Relaxed structures: AlSb

Shear strain was applied to AlSb between [1-100] and [0001]. The strain is the decrease of the right angle between them, in hundredths of a radian. Only the atoms relaxed in the strained cells.

AlSb (P63mc), +1.5% shear strain between [1-100] and [0001], relaxed in PBEsol (VASP):
{"group": "Cm", "cell": {"a": 7.534, "b": 4.35, "c": 7.158, "beta": 90.86}, "sites": [["Al", "2a", 0.1672, 0.5, 0.0004], ["Al", "2a", 0.334, 0, 0.5004], ["Sb", "2a", 0.1661, 0.5, 0.3745], ["Sb", "2a", 0.3327, 0, 0.8745]]}

AlSb (P63mc), +3% shear strain between [1-100] and [0001], relaxed in PBEsol (VASP):
{"group": "Cm", "cell": {"a": 7.535, "b": 4.35, "c": 7.159, "beta": 91.72}, "sites": [["Al", "2a", 0.1677, 0.5, 0.0004], ["Al", "2a", 0.3348, 0, 0.5004], ["Sb", "2a", 0.1657, 0.5, 0.3745], ["Sb", "2a", 0.3318, 0, 0.8745]]}

AlSb (P63mc), +4.5% shear strain between [1-100] and [0001], relaxed in PBEsol (VASP):
{"group": "Cm", "cell": {"a": 7.536, "b": 4.35, "c": 7.16, "beta": 92.58}, "sites": [["Al", "2a", 0.168, 0.5, 0.0004], ["Al", "2a", 0.3358, 0, 0.5005], ["Sb", "2a", 0.1655, 0.5, 0.3744], ["Sb", "2a", 0.3308, 0, 0.8744]]}
